Computed properties of AlInGa6Te6Se2 (Cm)

AlInGa6Te6Se2 was built from InGa3Te3Se (P3m1; itself made from GaTe by substitution) by replacing 50% of the In by Al in an ordered pattern.

Method
Structure relaxed by rev-vdW-DF2 in the program VASP. Also run on that structure: the hybrid HSE06+D3(BJ) (VASP). Relaxed separately: the machine-learned potential PET-OMat-S+D3(BJ).

Computing times, on virtual CPUs of a shared Intel Xeon server
Method | k-points | One run
rev-vdW-DF2 (VASP) | 6×6×6 | not given
r2SCAN+D3(BJ) (GPAW) | 6×6×6 | 45 min on 8 CPUs
OFR2 (VASP) | 6×6×6 | not given
HSE06+D3(BJ) (VASP) | 4×4×4 | not given
PET-OMat-S+D3(BJ) | n/a | under 1 s on 1 CPU
One run is the wall time to compute the 16-atom cell from scratch, at fixed geometry with those k-points, plus any analysis of its bands, orbitals and charges, which differs between methods.

Spin-orbit coupling is left out of the properties listed below, though the crystal holds Te.

Structure
Monoclinic, Cm (No. 8), with a = 34.365 Å, b = 4.058 Å, c = 7.030 Å, β = 101.7°
Ga 2a (0.5899, 0, 0.922), 2a (0.0904, 0, 0.423), 2a (0.4062, 0, 0.409), 2a (0.9148, 0, 0.917), 2a (0.6626, 0, 0.994), 2a (0.1632, 0, 0.495)
Se 2a (0.8020, 0, 0.150), 2a (0.2983, 0, 0.618)
Al 2a (0.3313, 0, 0.338)
In 2a (0.8370, 0, 0.831)
Te 2a (0.9480, 0, 0.292), 2a (0.4505, 0, 0.776), 2a (0.2014, 0, 0.198), 2a (0.7017, 0, 0.701), 2a (0.0513, 0, 0.051), 2a (0.5515, 0, 0.550)

Properties
Band gap (eV): rev-vdW-DF2 gives 0.29, HSE06+D3(BJ) gives 1.01
Formation energy (eV/atom): rev-vdW-DF2 gives −0.389, PET-OMat-S+D3(BJ) gives −0.371
Volume per atom (Å³): rev-vdW-DF2 gives 30.00, PET-OMat-S+D3(BJ) gives 29.14
Bulk modulus (GPa): PET-OMat-S+D3(BJ) gives 28

Stability
At 0 K, PET-OMat-S+D3(BJ) finds no imaginary vibration in a supercell of 32 atoms. Its rev-vdW-DF2 energy of mixing from InGa3Te3Se and AlGa3Te3Se in the P3m1 structure is −5 meV/atom.